Relaxed structures: Pb8Se5STe2

In Pb8Se5STe2, every Pb atom was replaced by Zn, Cd or Sn. Each began in the structure of Pb8Se5STe2, and the atoms and the lattice relaxed within its symmetry.

Pb8Se5STe2 (F222), relaxed in r2SCAN (VASP):
{"group": "F222", "cell": {"a": 8.822, "b": 12.493, "c": 17.702}, "sites": [["Pb", "8e", 0.2347, 0, 0], ["Pb", "8i", 0.25, 0.0061, 0.25], ["Pb", "16k", 0.0027, 0.2438, 0.1271], ["S", "4c", 0.25, 0.25, 0.25], ["Se", "4d", 0.25, 0.25, 0.75], ["Se", "8g", 0, 0, 0.1296], ["Se", "8h", 0.25, 0.25, 0.5018], ["Te", "8g", 0, 0, 0.3792]]}

Zn8Se5STe2 (F222), unstable to distortion according to a learned potential, relaxed in PBEsol (GPAW):
{"group": "F222", "cell": {"a": 7.562, "b": 10.653, "c": 15.268}, "sites": [["S", "4c", 0.25, 0.25, 0.25], ["Se", "4d", 0.25, 0.25, 0.75], ["Se", "8g", 0, 0, 0.1233], ["Se", "8h", 0.25, 0.25, 0.0083], ["Te", "8g", 0, 0, 0.3731], ["Zn", "8e", 0.2288, 0, 0], ["Zn", "8i", 0.25, 0.0077, 0.25], ["Zn", "16k", 0.0157, 0.2408, 0.1314]]}

Cd8Se5STe2 (F222), unstable to distortion according to a learned potential, relaxed in PBEsol (GPAW):
{"group": "F222", "cell": {"a": 8.052, "b": 11.381, "c": 16.119}, "sites": [["Cd", "8e", 0.2327, 0, 0], ["Cd", "8i", 0.25, 0.0065, 0.25], ["Cd", "16k", 0.0069, 0.2427, 0.1282], ["S", "4c", 0.25, 0.25, 0.25], ["Se", "4d", 0.25, 0.25, 0.75], ["Se", "8g", 0, 0, 0.1247], ["Se", "8h", 0.25, 0.25, 0.0028], ["Te", "8g", 0, 0, 0.3746]]}

Sn8Se5STe2 (F222), unstable to distortion according to a learned potential, relaxed in PBEsol (GPAW):
{"group": "F222", "cell": {"a": 8.458, "b": 12.012, "c": 17.046}, "sites": [["S", "4c", 0.25, 0.25, 0.25], ["Se", "4d", 0.25, 0.25, 0.75], ["Se", "8g", 0, 0, 0.1309], ["Se", "8h", 0.25, 0.25, 0.5025], ["Sn", "8e", 0.2332, 0, 0], ["Sn", "8i", 0.25, 0.0061, 0.25], ["Sn", "16k", 0.0036, 0.2437, 0.1273], ["Te", "8g", 0, 0, 0.3801]]}

Sn8Se5STe2 (F222), held on the lattice of Pb8Se5STe2, relaxed in r2SCAN (VASP):
{"group": "F222", "cell": {"a": 8.822, "b": 12.493, "c": 17.705}, "sites": [["S", "4d", 0.25, 0.25, 0.75], ["Se", "4c", 0.25, 0.25, 0.25], ["Se", "8g", 0, 0, 0.3695], ["Se", "8h", 0.25, 0.25, 0.0109], ["Sn", "8e", 0.2401, 0, 0.5], ["Sn", "8i", 0.25, 0.0287, 0.75], ["Sn", "16k", 0.0176, 0.2419, 0.3722], ["Te", "8g", 0, 0, 0.1214]]}

Sn8Se5STe2 (F222), held on the lattice of Pb8Se5STe2, relaxed in PBEsol (GPAW):
{"group": "F222", "cell": {"a": 8.692, "b": 12.312, "c": 17.444}, "sites": [["S", "4d", 0.25, 0.25, 0.75], ["Se", "4c", 0.25, 0.25, 0.25], ["Se", "8g", 0, 0, 0.3697], ["Se", "8h", 0.25, 0.25, 0.0037], ["Sn", "8e", 0.2364, 0, 0.5], ["Sn", "8i", 0.25, 0.0122, 0.75], ["Sn", "16k", 0.0021, 0.2432, 0.3729], ["Te", "8g", 0, 0, 0.1207]]}
